Relaxed structures: VNi2Al

In VNi2Al, every Ni atom was replaced by Cu or Pt. Each began in the structure of VNi2Al, and the atoms and the lattice relaxed within its symmetry.

VNi2Al (Fm-3m), relaxed in OFR2 (VASP):
{"group": "Fm-3m", "cell": {"a": 5.733}, "sites": [["Al", "4b", 0, 0, 0.5], ["Ni", "8c", 0.25, 0.25, 0.25], ["V", "4a", 0, 0, 0]]}

VCu2Al (Fm-3m), spin-polarized, relaxed in PBEsol (VASP):
{"group": "Fm-3m", "cell": {"a": 5.875}, "sites": [["Al", "4b", 0, 0, 0.5], ["Cu", "8c", 0.25, 0.25, 0.25], ["V", "4a", 0, 0, 0]]}

VPt2Al (Fm-3m), spin-polarized, unstable to distortion according to a learned potential, relaxed in PBEsol (VASP):
{"group": "Fm-3m", "cell": {"a": 6.147}, "sites": [["Al", "4b", 0, 0, 0.5], ["Pt", "8c", 0.25, 0.25, 0.25], ["V", "4a", 0, 0, 0]]}

VPt2Al (Fm-3m), spin-polarized, unstable to distortion according to a learned potential, relaxed in OFR2 (VASP):
{"group": "Fm-3m", "cell": {"a": 6.162}, "sites": [["Al", "4b", 0, 0, 0.5], ["Pt", "8c", 0.25, 0.25, 0.25], ["V", "4a", 0, 0, 0]]}

VPt2Al (Fm-3m), held on the lattice of VNi2Al, spin-polarized, relaxed in r2SCAN (VASP):
{"group": "Fm-3m", "cell": {"a": 5.749}, "sites": [["Al", "4b", 0, 0, 0.5], ["Pt", "8c", 0.25, 0.25, 0.25], ["V", "4a", 0, 0, 0]]}

VPt2Al (Fm-3m), held on the lattice of VNi2Al, spin-polarized, relaxed in PBEsol (VASP):
{"group": "Fm-3m", "cell": {"a": 5.733}, "sites": [["Al", "4b", 0, 0, 0.5], ["Pt", "8c", 0.25, 0.25, 0.25], ["V", "4a", 0, 0, 0]]}
